Relaxed structures: Hf3ZrSe8

In Hf3ZrSe8, every Hf atom was replaced by Mo or Sn. Each began in the structure of Hf3ZrSe8, and the atoms and the lattice relaxed within its symmetry.

Hf3ZrSe8 (P-3m1), relaxed in r2SCAN+rVV10 (our DFT code):
{"group": "P-3m1", "cell": {"a": 3.761, "c": 24.8}, "sites": [["Hf", "1a", 0, 0, 0], ["Hf", "2c", 0, 0, 0.2499], ["Se", "2d", "1/3", "2/3", 0.0627], ["Se", "2d", "1/3", "2/3", 0.3126], ["Se", "2d", "1/3", "2/3", 0.5637], ["Se", "2d", "1/3", "2/3", 0.8128], ["Zr", "1b", 0, 0, 0.5]]}

Hf3ZrSe8 (P-3m1), relaxed in rVV10 (VASP):
{"group": "P-3m1", "cell": {"a": 3.805, "c": 24.811}, "sites": [["Hf", "1a", 0, 0, 0], ["Hf", "2c", 0, 0, 0.2499], ["Se", "2d", "1/3", "2/3", 0.0639], ["Se", "2d", "1/3", "2/3", 0.3138], ["Se", "2d", "1/3", "2/3", 0.5649], ["Se", "2d", "1/3", "2/3", 0.8139], ["Zr", "1b", 0, 0, 0.5]]}

Mo3ZrSe8 (P-3m1), unstable to distortion according to a learned potential, relaxed in rVV10 (VASP):
{"group": "P-3m1", "cell": {"a": 3.508, "c": 25.052}, "sites": [["Mo", "1a", 0, 0, 0], ["Mo", "2c", 0, 0, 0.2479], ["Se", "2d", "1/3", "2/3", 0.0656], ["Se", "2d", "1/3", "2/3", 0.3134], ["Se", "2d", "1/3", "2/3", 0.57], ["Se", "2d", "1/3", "2/3", 0.8177], ["Zr", "1b", 0, 0, 0.5]]}

Sn3ZrSe8 (P-3m1), relaxed in r2SCAN+rVV10 (our DFT code):
{"group": "P-3m1", "cell": {"a": 3.816, "c": 24.887}, "sites": [["Se", "2d", "1/3", "2/3", 0.0635], ["Se", "2d", "1/3", "2/3", 0.3143], ["Se", "2d", "1/3", "2/3", 0.5626], ["Se", "2d", "1/3", "2/3", 0.8126], ["Sn", "1a", 0, 0, 0], ["Sn", "2c", 0, 0, 0.2509], ["Zr", "1b", 0, 0, 0.5]]}

Sn3ZrSe8 (P-3m1), relaxed in rVV10 (VASP):
{"group": "P-3m1", "cell": {"a": 3.906, "c": 24.493}, "sites": [["Se", "2d", "1/3", "2/3", 0.0663], ["Se", "2d", "1/3", "2/3", 0.3156], ["Se", "2d", "1/3", "2/3", 0.5639], ["Se", "2d", "1/3", "2/3", 0.8169], ["Sn", "1a", 0, 0, 0], ["Sn", "2c", 0, 0, 0.2494], ["Zr", "1b", 0, 0, 0.5]]}

Mo3ZrSe8 (P-3m1), held on the lattice of Hf3ZrSe8, spin-polarized, relaxed in r2SCAN+rVV10 (our DFT code):
{"group": "P-3m1", "cell": {"a": 3.762, "c": 24.792}, "sites": [["Mo", "1a", 0, 0, 0], ["Mo", "2c", 0, 0, 0.2384], ["Se", "2d", "1/3", "2/3", 0.0584], ["Se", "2d", "1/3", "2/3", 0.2966], ["Se", "2d", "1/3", "2/3", 0.5641], ["Se", "2d", "1/3", "2/3", 0.8201], ["Zr", "1b", 0, 0, 0.5]]}

Mo3ZrSe8 (P-3m1), held on the lattice of Hf3ZrSe8, spin-polarized, relaxed in rVV10 (VASP):
{"group": "P-3m1", "cell": {"a": 3.807, "c": 24.808}, "sites": [["Mo", "1a", 0, 0, 0], ["Mo", "2c", 0, 0, 0.2435], ["Se", "2d", "1/3", "2/3", 0.0607], ["Se", "2d", "1/3", "2/3", 0.3042], ["Se", "2d", "1/3", "2/3", 0.5654], ["Se", "2d", "1/3", "2/3", 0.8173], ["Zr", "1b", 0, 0, 0.5]]}
